Relaxed structures: Ba4AsP

Films of Ba4AsP with (101) faces were cut to different thicknesses. Each has the bulk's composition, and bare surfaces. Indices refer to the conventional cell of the ordered crystal (P4/mmm). On the cubic axes of the simpler crystal in which P and As aren't told apart, (101) is of the type {111}. The in-plane lattice was held at the bulk's, and all atoms relaxed.

Ba4AsP (P4/mmm), relaxed in PBEsol:
{"group": "P4/mmm", "cell": {"a": 5.402, "c": 7.616}, "sites": [["As", "1a", 0, 0, 0], ["Ba", "4i", 0, 0.5, 0.2571], ["P", "1d", 0.5, 0.5, 0.5]]}

Ba4AsP (P4/mmm), relaxed in r2SCAN+D3(BJ):
{"group": "P4/mmm", "cell": {"a": 5.46, "c": 7.699}, "sites": [["As", "1a", 0, 0, 0], ["Ba", "4i", 0, 0.5, 0.2563], ["P", "1d", 0.5, 0.5, 0.5]]}

The (101) surface of Ba4AsP (P4/mmm), 4.4 Å film, relaxed in r2SCAN:
6
Lattice="9.5003 0 0 0 5.4955 0 0 0 15.2657" pbc="T T F"
Ba 0.107 0 6.329
Ba 4.635 2.748 6.293
As 6.322 0 7.633
P 1.572 2.748 7.633
Ba 3.037 0 8.937
Ba 8.009 2.748 8.973

The (101) surface of Ba4AsP (P4/mmm), 4.4 Å film, relaxed in PBEsol:
6
Lattice="9.3371 0 0 0 5.4017 0 0 0 15.2657" pbc="T T F"
Ba 0.072 0 6.337
Ba 4.578 2.701 6.334
As 6.213 0 7.633
P 1.545 2.701 7.633
Ba 3.018 0 8.929
Ba 7.849 2.701 8.931

The (101) surface of Ba4AsP (P4/mmm), 4.4 Å film, relaxed in r2SCAN+D3(BJ):
6
Lattice="9.4386 0 0 0 5.4602 0 0 0 15.2657" pbc="T T F"
Ba 0.103 0 6.315
Ba 4.608 2.73 6.277
As 6.281 0 7.633
P 1.562 2.73 7.633
Ba 3.02 0 8.95
Ba 7.954 2.73 8.989

The (101) surface of Ba4AsP (P4/mmm), 8.8 Å film, relaxed in r2SCAN:
12
Lattice="9.5003 0 0 0 5.4955 0 0 0 19.6719" pbc="T T F"
Ba 0.04 0 6.546
Ba 4.67 2.748 6.523
As 6.315 0 7.395
P 1.562 2.748 7.483
Ba 3.124 0 8.937
Ba 7.92 2.748 8.906
Ba 6.341 0 10.735
Ba 1.546 2.748 10.766
P 7.904 2.748 12.189
As 3.151 0 12.277
Ba 9.426 0 13.126
Ba 4.795 2.748 13.148

The (101) surface of Ba4AsP (P4/mmm), 8.8 Å film, relaxed in PBEsol:
12
Lattice="9.3371 0 0 0 5.4017 0 0 0 19.6719" pbc="T T F"
Ba 0.048 0 6.58
Ba 4.582 2.701 6.553
As 6.205 0 7.434
P 1.534 2.701 7.53
Ba 7.786 2.701 8.938
Ba 3.066 0 8.972
Ba 6.237 0 10.7
Ba 1.517 2.701 10.734
P 7.769 2.701 12.142
As 3.098 0 12.238
Ba 9.255 0 13.092
Ba 4.722 2.701 13.119

The (101) surface of Ba4AsP (P4/mmm), 8.8 Å film, relaxed in r2SCAN+D3(BJ):
12
Lattice="9.4386 0 0 0 5.4602 0 0 0 19.6719" pbc="T T F"
Ba 0.039 0 6.525
Ba 4.638 2.73 6.498
As 6.273 0 7.399
P 1.552 2.73 7.487
Ba 3.103 0 8.936
Ba 7.868 2.73 8.906
Ba 6.301 0 10.736
Ba 1.536 2.73 10.766
P 7.852 2.73 12.185
As 3.131 0 12.273
Ba 9.365 0 13.147
Ba 4.767 2.73 13.174

The (101) surface of Ba4AsP (P4/mmm), 13.2 Å film, relaxed in r2SCAN:
18
Lattice="9.5003 0 0 0 5.4955 0 0 0 24.0782" pbc="T T F"
Ba 0.028 0 6.425
Ba 4.666 2.748 6.352
As 6.29 0 7.393
P 1.571 2.748 7.453
Ba 3.099 0 8.756
Ba 7.924 2.748 8.776
Ba 6.363 0 10.906
Ba 1.515 2.748 10.872
As 3.144 0 12.039
P 7.894 2.748 12.039
Ba 9.425 0 13.172
Ba 4.773 2.748 13.206
Ba 3.189 0 15.322
Ba 7.864 2.748 15.302
P 4.716 2.748 16.626
As 9.497 0 16.685
Ba 6.26 0 17.653
Ba 1.622 2.748 17.726

The (101) surface of Ba4AsP (P4/mmm), 13.2 Å film, relaxed in PBEsol:
18
Lattice="9.3371 0 0 0 5.4017 0 0 0 24.0782" pbc="T T F"
Ba 4.58 2.701 6.433
Ba 0.03 0 6.501
As 6.187 0 7.473
P 1.537 2.701 7.533
Ba 3.039 0 8.806
Ba 7.789 2.701 8.834
Ba 6.26 0 10.914
Ba 1.486 2.701 10.876
As 3.09 0 12.039
P 7.758 2.701 12.039
Ba 9.257 0 13.164
Ba 4.693 2.701 13.202
Ba 7.727 2.701 15.244
Ba 3.14 0 15.273
P 4.642 2.701 16.545
As 9.33 0 16.605
Ba 6.149 0 17.578
Ba 1.599 2.701 17.645

The (101) surface of Ba4AsP (P4/mmm), 13.2 Å film, relaxed in r2SCAN+D3(BJ):
18
Lattice="9.4386 0 0 0 5.4602 0 0 0 24.0782" pbc="T T F"
Ba 4.636 2.73 6.344
Ba 0.026 0 6.42
As 6.25 0 7.404
P 1.56 2.73 7.463
Ba 3.078 0 8.767
Ba 7.872 2.73 8.789
Ba 6.322 0 10.904
Ba 1.505 2.73 10.869
As 3.123 0 12.039
P 7.843 2.73 12.039
Ba 9.363 0 13.174
Ba 4.741 2.73 13.209
Ba 3.168 0 15.311
Ba 7.814 2.73 15.289
P 4.686 2.73 16.616
As 9.436 0 16.674
Ba 6.22 0 17.659
Ba 1.61 2.73 17.735

The (101) surface of Ba4AsP (P4/mmm), 17.6 Å film, relaxed in r2SCAN:
24
Lattice="9.5003 0 0 0 5.4955 0 0 0 28.4844" pbc="T T F"
Ba 0.013 0 6.408
Ba 4.648 2.748 6.351
As 6.279 0 7.34
P 1.551 2.748 7.399
Ba 3.099 0 8.754
Ba 7.901 2.748 8.752
Ba 6.341 0 10.801
Ba 1.506 2.748 10.754
P 7.885 2.748 12.026
As 3.126 0 12.062
Ba 9.415 0 13.038
Ba 4.764 2.748 13.104
Ba 3.194 0 15.446
Ba 7.846 2.748 15.38
As 9.484 0 16.423
P 4.724 2.748 16.459
Ba 6.269 0 17.684
Ba 1.603 2.748 17.73
Ba 0.011 0 19.731
Ba 4.708 2.748 19.732
As 6.33 0 21.144
P 1.559 2.748 21.085
Ba 3.096 0 22.077
Ba 7.961 2.748 22.133

The (101) surface of Ba4AsP (P4/mmm), 17.6 Å film, relaxed in PBEsol:
24
Lattice="9.3371 0 0 0 5.4017 0 0 0 28.4844" pbc="T T F"
Ba 0.015 0 6.514
Ba 4.564 2.701 6.453
As 6.172 0 7.458
P 1.521 2.701 7.517
Ba 3.035 0 8.835
Ba 7.773 2.701 8.844
Ba 1.474 2.701 10.812
Ba 6.243 0 10.86
P 7.745 2.701 12.048
As 3.078 0 12.08
Ba 9.252 0 13.068
Ba 4.682 2.701 13.142
Ba 7.711 2.701 15.342
Ba 3.14 0 15.417
As 9.315 0 16.404
P 4.648 2.701 16.436
Ba 6.15 0 17.625
Ba 1.582 2.701 17.673
Ba 0.021 0 19.65
Ba 4.62 2.701 19.641
As 6.221 0 21.026
P 1.535 2.701 20.967
Ba 3.041 0 21.971
Ba 7.829 2.701 22.031

The (101) surface of Ba4AsP (P4/mmm), 17.6 Å film, relaxed in r2SCAN+D3(BJ):
24
Lattice="9.4386 0 0 0 5.4602 0 0 0 28.4844" pbc="T T F"
Ba 0.011 0 6.411
Ba 4.619 2.73 6.352
As 6.238 0 7.362
P 1.54 2.73 7.42
Ba 3.077 0 8.774
Ba 7.851 2.73 8.775
Ba 6.299 0 10.813
Ba 1.497 2.73 10.766
P 7.833 2.73 12.032
As 3.106 0 12.069
Ba 9.352 0 13.049
Ba 4.733 2.73 13.117
Ba 3.175 0 15.436
Ba 7.794 2.73 15.367
As 9.422 0 16.416
P 4.694 2.73 16.453
Ba 6.228 0 17.672
Ba 1.592 2.73 17.718
Ba 0.012 0 19.711
Ba 4.677 2.73 19.71
As 6.289 0 21.122
P 1.549 2.73 21.065
Ba 3.078 0 22.073
Ba 7.909 2.73 22.132
